Relaxed structures: InS

The crystal structure of InS was changed from P-6m2 to C2/m, P63/mmc or rocksalt. The composition was held, and the atoms and the lattice relaxed within each structure's symmetry.

InS (C2/m), relaxed in r2SCAN+D3(BJ):
{"group": "C2/m", "cell": {"a": 11.565, "b": 3.954, "c": 4.415, "beta": 110.68}, "sites": [["In", "4i", 0.1162, 0, 0.9765], ["S", "4i", 0.1577, 0.5, 0.655]]}

InS (Fm-3m), unstable to distortion according to a learned potential, relaxed in r2SCAN+D3(BJ):
{"group": "Fm-3m", "cell": {"a": 5.606}, "sites": [["In", "4a", 0, 0, 0], ["S", "4b", 0, 0, 0.5]]}

InS (Fm-3m), unstable to distortion according to a learned potential, relaxed in PBE+D3(BJ):
{"group": "Fm-3m", "cell": {"a": 5.621}, "sites": [["In", "4a", 0, 0, 0], ["S", "4b", 0, 0, 0.5]]}
